Relaxed structures: FePt2

In FePt2, every Fe atom was replaced by Mn or Co. Each began in the structure of FePt2, and the atoms and the lattice relaxed within its symmetry.

FePt2 (Immm), spin-polarized, relaxed in r2SCAN:
{"group": "Immm", "cell": {"a": 2.749, "b": 3.699, "c": 8.546}, "sites": [["Fe", "2a", 0, 0, 0], ["Pt", "4i", 0, 0, 0.3406]]}

FePt2 (Immm), spin-polarized, relaxed in PBEsol:
{"group": "Immm", "cell": {"a": 2.706, "b": 3.743, "c": 8.321}, "sites": [["Fe", "2a", 0, 0, 0], ["Pt", "4i", 0, 0, 0.3391]]}

FePt2 (Immm), spin-polarized, relaxed in HSE06 (doubtful: it relaxed to a cell whose proportions differ from the given one's by over 8%):
{"group": "Immm", "cell": {"a": 2.79, "b": 3.544, "c": 8.885}, "sites": [["Fe", "2a", 0, 0, 0], ["Pt", "4i", 0, 0, 0.3444]]}

FePt2 (Immm), spin-polarized, relaxed in HSE12s (doubtful: it relaxed to a cell whose proportions differ from the given one's by over 8%):
{"group": "Immm", "cell": {"a": 2.801, "b": 3.473, "c": 9.079}, "sites": [["Fe", "2a", 0, 0, 0], ["Pt", "4i", 0, 0, 0.346]]}

MnPt2 (Immm), spin-polarized, not the ground state, relaxed in HSE12s:
{"group": "Immm", "cell": {"a": 2.815, "b": 3.808, "c": 8.676}, "sites": [["Mn", "2a", 0, 0, 0], ["Pt", "4i", 0, 0, 0.3383]]}

CoPt2 (Immm), spin-polarized, relaxed in HSE06:
{"group": "Immm", "cell": {"a": 2.727, "b": 3.816, "c": 8.374}, "sites": [["Co", "2a", 0, 0, 0], ["Pt", "4i", 0, 0, 0.3395]]}

CoPt2 (Immm), spin-polarized, relaxed in HSE12s:
{"group": "Immm", "cell": {"a": 2.746, "b": 3.806, "c": 8.465}, "sites": [["Co", "2a", 0, 0, 0], ["Pt", "4i", 0, 0, 0.3405]]}
